Computed properties of Co5Cu2 (Immm)

The starting structure is that of Co (Fm-3m), with 2/7 of the Co replaced by Cu in one ordered arrangement.

We optimised the atoms and lattice with plane-wave r2SCAN in our DFT code, keeping the symmetry. We then ran the hybrid HSE06 (our DFT code) on the result. For comparison we relaxed it with PBEsol (our DFT code) and the machine-learned potential PET-OMat-S.

Computing times, on virtual CPUs of a shared AMD EPYC server
Method | k-points | One run
r2SCAN (our DFT code) | 14×14×14 | 2.8 min on 4 CPUs
r2SCAN (VASP) | 14×14×14 | not given
PBEsol (our DFT code) | 14×14×14 | 2 min on 2 CPUs
r2SCAN (our DFT code, second run) | 14×14×14 | 90 s on 4 CPUs
HSE06 (our DFT code) | 11×11×11 | 2 min on 16 CPUs
HSEsol (our DFT code) | 11×11×11 | 2.3 min on 16 CPUs
PET-OMat-S | n/a | under 1 s on 1 CPU
PBEsol+DMFT (w2dynamics) | 14×14×14 | not given
One run is the wall time to compute the 7-atom cell from scratch, at fixed geometry with those k-points, plus any analysis of its bands, orbitals and charges, which differs between methods. DMFT's k-points and times are for primitive cells, which can have fewer atoms, and one run covers its bands and all the iterations of its loop.

r2SCAN tends to overstate a metal's moments. HSE06 tends to make a metal's bands too wide and its moments too large, so a GGA is often nearer to measurement. The density of states is a broadened average over interpolated bands, and can be 20% or more from the value at the Fermi level itself. Bulk Co5Cu2 was computed with parallel spins. At its relaxed geometry under PBEsol, the lower of two antiparallel starts ends about 35 meV per magnetic atom higher, and no other order was tried.

Formation energy (eV/atom): r2SCAN gives 0.090, PBEsol gives 0.109, PET-OMat-S gives 0.101
Spin moment per atom (μB): r2SCAN gives 1.31, HSE06 gives 1.37, PBEsol gives 1.14
Volume per atom (Å³): r2SCAN gives 10.98, PBEsol gives 10.65, PET-OMat-S gives 11.12
Bulk modulus (GPa): PET-OMat-S gives 178
Density of states at E_F (states/eV per atom): r2SCAN gives 0.73, HSE06 gives 0.26, PBEsol gives 1.06

It has no band gap in r2SCAN, and the states at the Fermi level are mainly Co d. It has none in HSE06 or HSEsol either. Dynamical mean-field theory (PBEsol+DMFT in w2dynamics; U = 7.3 eV and J = 0.88 eV on Co d) describes the paramagnet at 600 K. Such results depend on U and J. The paramagnet is a metal whose quasiparticles are damped, so its mass enhancement is rough. It has a mass enhancement of 2.7 and unscreened d moments of up to 1.0 μB.

At 0 K, PET-OMat-S finds no imaginary vibration in a supercell of 56 atoms. In r2SCAN it is unstable against its elements.

The crystal is orthorhombic (Immm). Its primitive cell in fractional coordinates:
a, b, c = 2.464, 3.599, 8.938 Å; α, β, γ = 101.62°, 97.92°, 90°
Co 0.9296 0.9296 0.8593
Co 0.7846 0.7846 0.5693
Co 0.2154 0.2154 0.4307
Co 0.0704 0.0704 0.1407
Co 0.5 0.5 0
Cu 0.3575 0.3575 0.715
Cu 0.6425 0.6425 0.285